Relaxed structures: Rb2TeO4

One point defect at a time was put into Rb2TeO4: O vacancy (next to 1 Te); F interstitial. The perfect cell has 35 atoms. Its lattice was held, and the atoms relaxed.

Rb2TeO4 (I4/mmm), relaxed in r2SCAN+rVV10:
{"group": "I4/mmm", "cell": {"a": 3.993, "c": 13.911}, "sites": [["O", "4c", 0, 0.5, 0], ["O", "4e", 0, 0, 0.1332], ["Rb", "4e", 0, 0, 0.3395], ["Te", "2a", 0, 0, 0]]}

A neutral O vacancy (next to 1 Te) in Rb2TeO4 (I4/mmm), 35-atom cell, relaxed in r2SCAN:
{"group": "I4", "cell": {"a": 8.962, "c": 14.073}, "sites": [["O", "2a", 0, 0, 0.1331], ["O", "4b", 0, 0.5, 0.0007], ["O", "8c", 0.0954, 0.2993, 0.3677], ["O", "8c", 0.0971, 0.2979, 0.6333], ["O", "8c", 0.0996, 0.8014, 0.5004], ["O", "8c", 0.1047, 0.7926, 0.9969], ["Rb", "2a", 0, 0, 0.3404], ["Rb", "2a", 0, 0, 0.6537], ["Rb", "8c", 0.0996, 0.3003, 0.1592], ["Rb", "8c", 0.1024, 0.3041, 0.8427], ["Te", "2a", 0, 0, 0.0026], ["Te", "8c", 0.0979, 0.2995, 0.5006]]}

A neutral O vacancy (next to 1 Te) in Rb2TeO4 (I4/mmm), 35-atom cell, relaxed in PBEsol:
{"group": "I4", "cell": {"a": 9.003, "c": 13.939}, "sites": [["O", "2a", 0, 0, 0.1382], ["O", "4b", 0, 0.5, 0.0008], ["O", "8c", 0.0955, 0.2992, 0.3656], ["O", "8c", 0.0981, 0.2981, 0.6351], ["O", "8c", 0.0995, 0.8009, 0.5005], ["O", "8c", 0.1043, 0.7935, 0.9952], ["Rb", "2a", 0, 0, 0.3429], ["Rb", "2a", 0, 0, 0.6508], ["Rb", "8c", 0.1002, 0.3015, 0.1577], ["Rb", "8c", 0.1032, 0.3059, 0.8441], ["Te", "2a", 0, 0, 0.0057], ["Te", "8c", 0.0984, 0.2996, 0.5004]]}

A neutral O vacancy (next to 1 Te) in Rb2TeO4 (I4/mmm), 35-atom cell, relaxed in r2SCAN+rVV10:
{"group": "I4", "cell": {"a": 8.93, "c": 13.911}, "sites": [["O", "2a", 0, 0, 0.1335], ["O", "4b", 0, 0.5, 0.0012], ["O", "8c", 0.0952, 0.2997, 0.3663], ["O", "8c", 0.0969, 0.2975, 0.6348], ["O", "8c", 0.0997, 0.8016, 0.5001], ["O", "8c", 0.1047, 0.7927, 0.997], ["Rb", "2a", 0, 0, 0.3392], ["Rb", "2a", 0, 0, 0.6559], ["Rb", "8c", 0.0992, 0.2998, 0.1601], ["Rb", "8c", 0.1022, 0.3034, 0.8415], ["Te", "2a", 0, 0, 0.0016], ["Te", "8c", 0.0978, 0.2994, 0.5006]]}

A neutral F interstitial in Rb2TeO4 (I4/mmm), 35-atom cell, spin-polarized, relaxed in r2SCAN:
{"group": "I-4", "cell": {"a": 8.962, "c": 14.073}, "sites": [["F", "2b", 0, 0, 0.5], ["O", "4e", 0, 0, 0.2521], ["O", "4f", 0, 0.5, 0.6188], ["O", "8g", 0.0942, 0.802, 0.118], ["O", "8g", 0.0974, 0.2983, 0.751], ["O", "8g", 0.1, 0.3003, 0.2528], ["O", "8g", 0.1046, 0.7927, 0.3796], ["Rb", "4f", 0, 0.5, 0.089], ["Rb", "8g", 0.0997, 0.7971, 0.9103], ["Rb", "8g", 0.1045, 0.7935, 0.5921], ["Te", "2d", 0, 0.5, 0.75], ["Te", "8g", 0.1001, 0.8004, 0.2493]]}

A neutral F interstitial in Rb2TeO4 (I4/mmm), 35-atom cell, spin-polarized, relaxed in PBEsol:
{"group": "I-4", "cell": {"a": 9.003, "c": 13.939}, "sites": [["F", "2c", 0, 0.5, 0.25], ["O", "4e", 0, 0, 0.3667], ["O", "4f", 0, 0.5, 0.0014], ["O", "8g", 0.095, 0.3015, 0.8658], ["O", "8g", 0.0968, 0.7983, 0.5011], ["O", "8g", 0.0997, 0.8001, 0.0029], ["O", "8g", 0.1052, 0.2924, 0.1313], ["Rb", "4e", 0, 0, 0.1589], ["Rb", "8g", 0.0997, 0.2975, 0.6581], ["Rb", "8g", 0.1034, 0.2948, 0.3434], ["Te", "2b", 0, 0, 0.5], ["Te", "8g", 0.1003, 0.3002, 0.9991]]}

A neutral F interstitial in Rb2TeO4 (I4/mmm), 35-atom cell, spin-polarized, relaxed in r2SCAN+rVV10:
{"group": "I-4", "cell": {"a": 8.93, "c": 13.911}, "sites": [["F", "2b", 0, 0, 0.5], ["O", "4e", 0, 0, 0.2527], ["O", "4f", 0, 0.5, 0.6173], ["O", "8g", 0.0939, 0.8023, 0.1168], ["O", "8g", 0.0967, 0.298, 0.7509], ["O", "8g", 0.1003, 0.3003, 0.2528], ["O", "8g", 0.1045, 0.7926, 0.3813], ["Rb", "4f", 0, 0.5, 0.0881], ["Rb", "8g", 0.0996, 0.7972, 0.9113], ["Rb", "8g", 0.1054, 0.7922, 0.5912], ["Te", "2d", 0, 0.5, 0.75], ["Te", "8g", 0.0999, 0.8005, 0.2495]]}
